Crystal record: YGeS (P4/nmm)

The starting structure is a calculated one from the Alexandria database (agm002183241).

The geometry is from PBEsol (our DFT code, 420 eV cutoff) under symmetry constraints. Values from the hybrid HSE06 (our DFT code), the machine-learned potential MACE-MPA-0 and r2SCAN (our DFT code) follow a separate relaxation.

Computing times, on virtual CPUs of a shared Intel Xeon server
Method | k-points | One run
PBEsol (our DFT code) | 9×9×4 | 34 s on 1 CPU
r2SCAN (our DFT code) | 9×9×4 | 28 s on 1 CPU
HSEsol (VASP) | 5×5×2 | not given
HSE06 (our DFT code) | 7×7×3 | 3 min on 2 CPUs
MACE-MPA-0 | n/a | under 1 s on 1 CPU
One run is the wall time to compute the 6-atom cell from scratch, at fixed geometry with those k-points, plus any analysis of its bands, orbitals and charges, which differs between methods.

The formation energy's elemental references include the S8 molecule. HSE06 tends to make a metal's bands too wide and its moments too large, so a GGA is often nearer to measurement. The density of states is a broadened average over interpolated bands, and can be 20% or more from the value at the Fermi level itself.

The crystal is tetragonal (P4/nmm). Its primitive cell in fractional coordinates:
a, b, c = 3.735, 3.735, 8.682 Å; α, β, γ = 90°, 90°, 90°
S 0.5 0 0.6233
S 0 0.5 0.3767
Ge 0 0 0
Ge 0.5 0.5 0
Y 0.5 0 0.2971
Y 0 0.5 0.7029

Formation energy (eV/atom): PBEsol gives −1.445, HSE06 gives −1.489, MACE-MPA-0 gives −1.326, r2SCAN gives −1.546
Volume per atom (Å³): PBEsol gives 20.19, HSE06 gives 20.81, MACE-MPA-0 gives 20.95, r2SCAN gives 20.92
Bulk modulus (GPa): PBEsol gives 88, MACE-MPA-0 gives 68, r2SCAN gives 87
Density of states at E_F (states/eV per atom): PBEsol gives 0.33, HSE06 gives 0.26, r2SCAN gives 0.32
Shear modulus (GPa): PBEsol gives 56, MACE-MPA-0 gives 44, r2SCAN gives 56
Debye temperature from elasticity (K): PBEsol gives 395, MACE-MPA-0 gives 350, r2SCAN gives 397

It has no band gap in PBEsol, and the states at the Fermi level are mainly Ge p and Y d. It has none in HSE06 either. MN12-L in the program VASP has no result, as it failed a test of convergence.

At 0 K, PBEsol finds no imaginary vibration at the zone centre, though HSE06 finds it unstable, with imaginary vibration at the zone centre (down to 57i cm⁻¹).